Relaxed structures: Ca2ScAg3

In Ca2ScAg3, every Ca atom was replaced by Sr or La. Each began in the structure of Ca2ScAg3, and the atoms and the lattice relaxed within its symmetry.

Ca2ScAg3 (P4/mmm), relaxed in WC (GPAW):
{"group": "P4/mmm", "cell": {"a": 3.514, "c": 10.889}, "sites": [["Ag", "1d", 0.5, 0.5, 0.5], ["Ag", "2h", 0.5, 0.5, 0.1383], ["Ca", "2g", 0, 0, 0.3241], ["Sc", "1a", 0, 0, 0]]}

Ca2ScAg3 (P4/mmm), relaxed in r2SCAN+D3(BJ)+SOC (our DFT code):
{"group": "P4/mmm", "cell": {"a": 3.516, "c": 10.904}, "sites": [["Ag", "1d", 0.5, 0.5, 0.5], ["Ag", "2h", 0.5, 0.5, 0.1397], ["Ca", "2g", 0, 0, 0.324], ["Sc", "1a", 0, 0, 0]]}

Ca2ScAg3 (P4/mmm), relaxed in mBEEF (VASP):
{"group": "P4/mmm", "cell": {"a": 3.59, "c": 11.082}, "sites": [["Ag", "1d", 0.5, 0.5, 0.5], ["Ag", "2h", 0.5, 0.5, 0.1367], ["Ca", "2g", 0, 0, 0.324], ["Sc", "1a", 0, 0, 0]]}

Ca2ScAg3 (P4/mmm), relaxed in HSE06 (our DFT code):
{"group": "P4/mmm", "cell": {"a": 3.59, "c": 11.153}, "sites": [["Ag", "1d", 0.5, 0.5, 0.5], ["Ag", "2h", 0.5, 0.5, 0.1371], ["Ca", "2g", 0, 0, 0.322], ["Sc", "1a", 0, 0, 0]]}

Ca2ScAg3 (P4/mmm), relaxed in HSEsol (our DFT code):
{"group": "P4/mmm", "cell": {"a": 3.541, "c": 10.984}, "sites": [["Ag", "1d", 0.5, 0.5, 0.5], ["Ag", "2h", 0.5, 0.5, 0.1371], ["Ca", "2g", 0, 0, 0.3231], ["Sc", "1a", 0, 0, 0]]}

Sr2ScAg3 (P4/mmm), relaxed in PBEsol (our DFT code):
{"group": "P4/mmm", "cell": {"a": 3.623, "c": 11.332}, "sites": [["Ag", "1d", 0.5, 0.5, 0.5], ["Ag", "2h", 0.5, 0.5, 0.1271], ["Sc", "1a", 0, 0, 0], ["Sr", "2g", 0, 0, 0.3199]]}

Sr2ScAg3 (P4/mmm), relaxed in WC (GPAW):
{"group": "P4/mmm", "cell": {"a": 3.626, "c": 11.336}, "sites": [["Ag", "1d", 0.5, 0.5, 0.5], ["Ag", "2h", 0.5, 0.5, 0.127], ["Sc", "1a", 0, 0, 0], ["Sr", "2g", 0, 0, 0.3198]]}

Sr2ScAg3 (P4/mmm), relaxed in r2SCAN+D3(BJ)+SOC (our DFT code):
{"group": "P4/mmm", "cell": {"a": 3.64, "c": 11.348}, "sites": [["Ag", "1d", 0.5, 0.5, 0.5], ["Ag", "2h", 0.5, 0.5, 0.1276], ["Sc", "1a", 0, 0, 0], ["Sr", "2g", 0, 0, 0.3196]]}

Sr2ScAg3 (P4/mmm), relaxed in mBEEF (VASP):
{"group": "P4/mmm", "cell": {"a": 3.704, "c": 11.491}, "sites": [["Ag", "1d", 0.5, 0.5, 0.5], ["Ag", "2h", 0.5, 0.5, 0.126], ["Sc", "1a", 0, 0, 0], ["Sr", "2g", 0, 0, 0.3186]]}

Sr2ScAg3 (P4/mmm), relaxed in HSE06 (our DFT code):
{"group": "P4/mmm", "cell": {"a": 3.704, "c": 11.675}, "sites": [["Ag", "1d", 0.5, 0.5, 0.5], ["Ag", "2h", 0.5, 0.5, 0.1256], ["Sc", "1a", 0, 0, 0], ["Sr", "2g", 0, 0, 0.3177]]}

Sr2ScAg3 (P4/mmm), relaxed in HSEsol (our DFT code):
{"group": "P4/mmm", "cell": {"a": 3.643, "c": 11.502}, "sites": [["Ag", "1d", 0.5, 0.5, 0.5], ["Ag", "2h", 0.5, 0.5, 0.126], ["Sc", "1a", 0, 0, 0], ["Sr", "2g", 0, 0, 0.3185]]}

La2ScAg3 (P4/mmm), relaxed in PBEsol (our DFT code):
{"group": "P4/mmm", "cell": {"a": 3.527, "c": 11.414}, "sites": [["Ag", "1d", 0.5, 0.5, 0.5], ["Ag", "2h", 0.5, 0.5, 0.1318], ["La", "2g", 0, 0, 0.3199], ["Sc", "1a", 0, 0, 0]]}

La2ScAg3 (P4/mmm), relaxed in WC (GPAW):
{"group": "P4/mmm", "cell": {"a": 3.531, "c": 11.423}, "sites": [["Ag", "1d", 0.5, 0.5, 0.5], ["Ag", "2h", 0.5, 0.5, 0.1316], ["La", "2g", 0, 0, 0.3199], ["Sc", "1a", 0, 0, 0]]}

La2ScAg3 (P4/mmm), relaxed in r2SCAN+D3(BJ)+SOC (our DFT code):
{"group": "P4/mmm", "cell": {"a": 3.565, "c": 11.401}, "sites": [["Ag", "1d", 0.5, 0.5, 0.5], ["Ag", "2h", 0.5, 0.5, 0.1317], ["La", "2g", 0, 0, 0.3195], ["Sc", "1a", 0, 0, 0]]}

La2ScAg3 (P4/mmm), relaxed in mBEEF (VASP):
{"group": "P4/mmm", "cell": {"a": 3.638, "c": 11.245}, "sites": [["Ag", "1d", 0.5, 0.5, 0.5], ["Ag", "2h", 0.5, 0.5, 0.1341], ["La", "2g", 0, 0, 0.3207], ["Sc", "1a", 0, 0, 0]]}

La2ScAg3 (P4/mmm), relaxed in HSE06 (our DFT code):
{"group": "P4/mmm", "cell": {"a": 3.644, "c": 11.433}, "sites": [["Ag", "1d", 0.5, 0.5, 0.5], ["Ag", "2h", 0.5, 0.5, 0.1336], ["La", "2g", 0, 0, 0.321], ["Sc", "1a", 0, 0, 0]]}

La2ScAg3 (P4/mmm), relaxed in HSEsol (our DFT code):
{"group": "P4/mmm", "cell": {"a": 3.583, "c": 11.352}, "sites": [["Ag", "1d", 0.5, 0.5, 0.5], ["Ag", "2h", 0.5, 0.5, 0.1327], ["La", "2g", 0, 0, 0.3209], ["Sc", "1a", 0, 0, 0]]}

La2ScAg3 (P4/mmm), held on the lattice of Ca2ScAg3, relaxed in r2SCAN (our DFT code):
{"group": "P4/mmm", "cell": {"a": 3.55, "c": 11.013}, "sites": [["Ag", "1d", 0.5, 0.5, 0.5], ["Ag", "2h", 0.5, 0.5, 0.1332], ["La", "2g", 0, 0, 0.3204], ["Sc", "1a", 0, 0, 0]]}

La2ScAg3 (P4/mmm), held on the lattice of Ca2ScAg3, relaxed in PBEsol (our DFT code):
{"group": "P4/mmm", "cell": {"a": 3.511, "c": 10.896}, "sites": [["Ag", "1d", 0.5, 0.5, 0.5], ["Ag", "2h", 0.5, 0.5, 0.1338], ["La", "2g", 0, 0, 0.3209], ["Sc", "1a", 0, 0, 0]]}

La2ScAg3 (P4/mmm), held on the lattice of Ca2ScAg3, relaxed in WC (GPAW):
{"group": "P4/mmm", "cell": {"a": 3.514, "c": 10.889}, "sites": [["Ag", "1d", 0.5, 0.5, 0.5], ["Ag", "2h", 0.5, 0.5, 0.1337], ["La", "2g", 0, 0, 0.3209], ["Sc", "1a", 0, 0, 0]]}

La2ScAg3 (P4/mmm), held on the lattice of Ca2ScAg3, relaxed in r2SCAN+D3(BJ)+SOC (our DFT code):
{"group": "P4/mmm", "cell": {"a": 3.516, "c": 10.905}, "sites": [["Ag", "1d", 0.5, 0.5, 0.5], ["Ag", "2h", 0.5, 0.5, 0.1337], ["La", "2g", 0, 0, 0.3204], ["Sc", "1a", 0, 0, 0]]}

La2ScAg3 (P4/mmm), held on the lattice of Ca2ScAg3, relaxed in mBEEF (VASP):
{"group": "P4/mmm", "cell": {"a": 3.589, "c": 11.085}, "sites": [["Ag", "1d", 0.5, 0.5, 0.5], ["Ag", "2h", 0.5, 0.5, 0.1345], ["La", "2g", 0, 0, 0.3209], ["Sc", "1a", 0, 0, 0]]}

La2ScAg3 (P4/mmm), held on the lattice of Ca2ScAg3, relaxed in HSE06 (our DFT code):
{"group": "P4/mmm", "cell": {"a": 3.59, "c": 11.153}, "sites": [["Ag", "1d", 0.5, 0.5, 0.5], ["Ag", "2h", 0.5, 0.5, 0.1346], ["La", "2g", 0, 0, 0.3215], ["Sc", "1a", 0, 0, 0]]}

La2ScAg3 (P4/mmm), held on the lattice of Ca2ScAg3, relaxed in HSEsol (our DFT code):
{"group": "P4/mmm", "cell": {"a": 3.541, "c": 10.986}, "sites": [["Ag", "1d", 0.5, 0.5, 0.5], ["Ag", "2h", 0.5, 0.5, 0.1343], ["La", "2g", 0, 0, 0.3215], ["Sc", "1a", 0, 0, 0]]}
